Crystal record: Ag2GaAl6 (C2/m)

The starting structure is a calculated one from the Alexandria database (agm005674211).

We optimised the atoms and lattice with plane-wave r2SCAN in our DFT code, keeping the symmetry. For comparison we relaxed it with PBEsol (our DFT code).

Computing times, on virtual CPUs of a shared AMD EPYC server
Method | k-points | One run
r2SCAN (our DFT code) | 6×6×9 | 61 s on 1 CPU
r2SCAN (VASP) | 6×6×9 | not given
PBEsol (our DFT code) | 6×6×9 | 44 s on 1 CPU
r2SCAN-L (VASP) | 6×6×9 | not given
r2SCAN+SOC (our DFT code) | 6×6×9 | 66 s on 2 CPUs
HSE06 (our DFT code) | 6×6×9 | 2.2 min on 6 CPUs
One run is the wall time to compute the 9-atom cell from scratch, at fixed geometry with those k-points, plus any analysis of its bands, orbitals and charges, which differs between methods.

The density of states is a broadened average over interpolated bands, and can be 20% or more from the value at the Fermi level itself.

Property | r2SCAN | PBEsol
Formation energy (eV/atom) | 0.062 | 0.003
Volume per atom (Å³) | 16.54 | 16.50
Bulk modulus (GPa) | n/a | 85
Density of states at E_F (states/eV per atom) | 0.33 | 0.36
Highest phonon at Γ (cm⁻¹) | n/a | 283

It has no band gap in r2SCAN. It has none in HSE06 either.

The machine-learned potential PET-MAD-S 1.6 relaxes the crystal into a higher symmetry, or very nearly so. In r2SCAN it is unstable against its elements.

The crystal is monoclinic, C2/m (No. 12), with a = 9.322 Å, b = 8.621 Å, c = 4.079 Å, β = 114.7°. Its sites are Al 4i (0.334, 0, 0.334), 8j (0.331, 0.333, 0.330); Ga 2a (0, 0, 0); Ag 4g (0, 1/3, 0).